Crystal record: Pb2Sn2Te3Se (Pmm2)

Pb2Sn2Te3Se was derived from PbSnSe2 (Pmmn; itself made from PbSe by substitution) by replacing 75% of the Se by Te in an ordered pattern.

How was it computed?
Structure relaxed by r2SCAN in the program VASP. Also run on that structure: the hybrid HSE06 (VASP). Relaxed separately: PBEsol (VASP) and the machine-learned potential PET-MAD-S 1.6.

Computing times, on virtual CPUs of a shared Intel Xeon server
Method | k-points | One run
r2SCAN (VASP) | 6×4×3 | not given
r2SCAN (GPAW) | 6×4×3 | 2.3 min on 6 CPUs
PBEsol (VASP) | 6×4×3 | not given
SCAN+rVV10 (VASP) | 6×4×3 | not given
mBJ (VASP) | 6×4×3 | not given
HSE06 (VASP) | 3×3×2 | not given
PBE0 (PySCF) | 3×3×2 | not given
PET-MAD-S 1.6 | n/a | under 1 s on 1 CPU
One run is the wall time to compute the 8-atom cell from scratch, at fixed geometry with those k-points, plus any analysis of its bands, orbitals and charges, which differs between methods.

A machine-learned potential finds that this structure, once disturbed, distorts and gains at least 6 meV per atom. Spin-orbit coupling is left out of the properties listed below, though the crystal holds Pb and Te.

What does the calculation predict?
Band gap (eV): r2SCAN gives 0.29, HSE06 gives 0.41, PBEsol gives 0.00
Formation energy (eV/atom): r2SCAN gives −0.404, PBEsol gives −0.351, PET-MAD-S 1.6 gives −0.422
Volume per atom (Å³): r2SCAN gives 32.74, PBEsol gives 31.08, PET-MAD-S 1.6 gives 32.88

The r2SCAN gap is so narrow that the bands may be crossed or inverted.

What is known of its stability?
The polar vibrations of monochalcogenides of Ge, Sn or Pb are sensitive to the pseudopotential, the basis and, with a narrow gap or none, the k-mesh. Under one functional, two programs can differ on them by tens of cm⁻¹, and even on whether the cell is stable, so a difference between methods needn't come from the functional. At 0 K, PBEsol finds it unstable, with imaginary vibration at the zone centre (down to 66i cm⁻¹).

Where are the atoms?
The crystal is orthorhombic (Pmm2). Its primitive cell in extended XYZ format, in Å:
8
Lattice="4.477 0 0 0 6.4102 0 0 0 9.1262" pbc="T T T"
Te 0 3.205 8.028
Te 2.238 0 5.718
Te 2.238 0 1.289
Se 0 3.205 3.588
Sn 2.238 3.205 5.432
Sn 0 0 3.417
Pb 0 0 7.939
Pb 2.238 3.205 1.093

Sn has 2 Se at 2.90 to 3.21 and 4 Te at 3.09 to 3.43 Å.